Crystal record: GaYP2 (P3m1)

This crystal was modelled from GaAlN2 (P3m1; itself made from GaN by substitution) by replacing Al by Y, then replacing N by P.

Structure relaxed by PBE in the program VASP. Also run on that structure: the hybrid PBE0 (PySCF). Relaxed separately: the machine-learned potential PET-MAD-S 1.6+D3(BJ).

Computing times, on virtual CPUs of a shared server
Method | k-points | One run
PBE (VASP) | 8×8×5 | not given
r2SCAN (GPAW) | 8×8×5 | 3.1 min on 2 CPUs
PBE0 (PySCF) | 5×5×3 | not given
PET-MAD-S 1.6+D3(BJ) | n/a | under 1 s on 1 CPU
One run is the wall time to compute the 4-atom cell from scratch, at fixed geometry with those k-points, plus any analysis of its bands, orbitals and charges, which differs between methods.

A machine-learned potential finds that this structure, once disturbed, distorts and gains at least 94 meV per atom. The PBE0 k-mesh misses a band edge, which was reached by a step of 0.15 eV along the PBE bands. The formation energy's elemental references include orthorhombic P.

The crystal is trigonal (P3m1). Its primitive cell in JSON:
{"lattice_angstrom": [[4.1423, 0.0, 0.0], [-2.0712, 3.5874, 0.0], [0.0, 0.0, 7.0377]], "species": ["P", "P", "Y", "Ga"], "fractional": [[0.0, 0.0, 0.8441], [0.6667, 0.3333, 0.399], [0.6667, 0.3333, 0.0024], [0.0, 0.0, 0.5045]]}

Property | Method and value
Band gap (eV) | PBE gives 0.69, PBE0 gives 2.09
Formation energy (eV/atom) | PBE gives −0.612, PET-MAD-S 1.6+D3(BJ) gives −0.732
Volume per atom (Å³) | PBE gives 26.15, PET-MAD-S 1.6+D3(BJ) gives 25.31
Harmonic-mean electron mass (m_e) | PBE gives 0.103
Harmonic-mean hole mass (m_e) | PBE gives 1.57
Highest TO phonon at Γ (cm⁻¹) | PBE gives 330, PET-MAD-S 1.6+D3(BJ) gives 357

In PBE the gap is indirect; the conduction edge is mainly Ga s and P s.

At 0 K, PBE finds almost no stiffness against one strain.